Relaxed structures: InGa3Se4

In InGa3Se4, every Se atom was replaced by S or Te. Each began in the structure of InGa3Se4, and the atoms and the lattice relaxed within its symmetry.

InGa3S4 (P3m1), relaxed in r2SCAN+D3(BJ):
{"group": "P3m1", "cell": {"a": 3.645, "c": 15.733}, "sites": [["Ga", "1a", 0, 0, 0.5887], ["Ga", "1b", "1/3", "2/3", 0.0761], ["Ga", "1b", "1/3", "2/3", 0.9212], ["In", "1a", 0, 0, 0.4226], ["S", "1a", 0, 0, 0.1417], ["S", "1a", 0, 0, 0.8551], ["S", "1c", "2/3", "1/3", 0.34], ["S", "1c", "2/3", "1/3", 0.6548]]}

InGa3S4 (P3m1), relaxed in rVV10:
{"group": "P3m1", "cell": {"a": 3.721, "c": 15.671}, "sites": [["Ga", "1a", 0, 0, 0.5902], ["Ga", "1b", "1/3", "2/3", 0.0779], ["Ga", "1b", "1/3", "2/3", 0.9196], ["In", "1a", 0, 0, 0.4205], ["S", "1a", 0, 0, 0.145], ["S", "1a", 0, 0, 0.8522], ["S", "1c", "2/3", "1/3", 0.3368], ["S", "1c", "2/3", "1/3", 0.6578]]}

InGa3Te4 (P3m1), relaxed in r2SCAN+D3(BJ):
{"group": "P3m1", "cell": {"a": 4.129, "c": 17.161}, "sites": [["Ga", "1a", 0, 0, 0.5806], ["Ga", "1b", "1/3", "2/3", 0.0695], ["Ga", "1b", "1/3", "2/3", 0.928], ["In", "1a", 0, 0, 0.4289], ["Te", "1a", 0, 0, 0.1409], ["Te", "1a", 0, 0, 0.8565], ["Te", "1c", "2/3", "1/3", 0.343], ["Te", "1c", "2/3", "1/3", 0.6526]]}

InGa3Te4 (P3m1), relaxed in rVV10:
{"group": "P3m1", "cell": {"a": 4.232, "c": 16.949}, "sites": [["Ga", "1a", 0, 0, 0.5831], ["Ga", "1b", "1/3", "2/3", 0.0721], ["Ga", "1b", "1/3", "2/3", 0.9255], ["In", "1a", 0, 0, 0.4262], ["Te", "1a", 0, 0, 0.1454], ["Te", "1a", 0, 0, 0.8521], ["Te", "1c", "2/3", "1/3", 0.3383], ["Te", "1c", "2/3", "1/3", 0.6572]]}

InGa3S4 (P3m1), held on the lattice of InGa3Se4, relaxed in r2SCAN+D3(BJ):
{"group": "P3m1", "cell": {"a": 3.816, "c": 16.281}, "sites": [["Ga", "1a", 0, 0, 0.5859], ["Ga", "1b", "1/3", "2/3", 0.074], ["Ga", "1b", "1/3", "2/3", 0.9233], ["In", "1a", 0, 0, 0.4241], ["S", "1a", 0, 0, 0.1331], ["S", "1a", 0, 0, 0.864], ["S", "1c", "2/3", "1/3", 0.3501], ["S", "1c", "2/3", "1/3", 0.6457]]}

InGa3S4 (P3m1), held on the lattice of InGa3Se4, relaxed in rVV10:
{"group": "P3m1", "cell": {"a": 3.909, "c": 16.193}, "sites": [["Ga", "1a", 0, 0, 0.5882], ["Ga", "1b", "1/3", "2/3", 0.0759], ["Ga", "1b", "1/3", "2/3", 0.9209], ["In", "1a", 0, 0, 0.422], ["S", "1a", 0, 0, 0.1363], ["S", "1a", 0, 0, 0.8602], ["S", "1c", "2/3", "1/3", 0.3471], ["S", "1c", "2/3", "1/3", 0.6494]]}
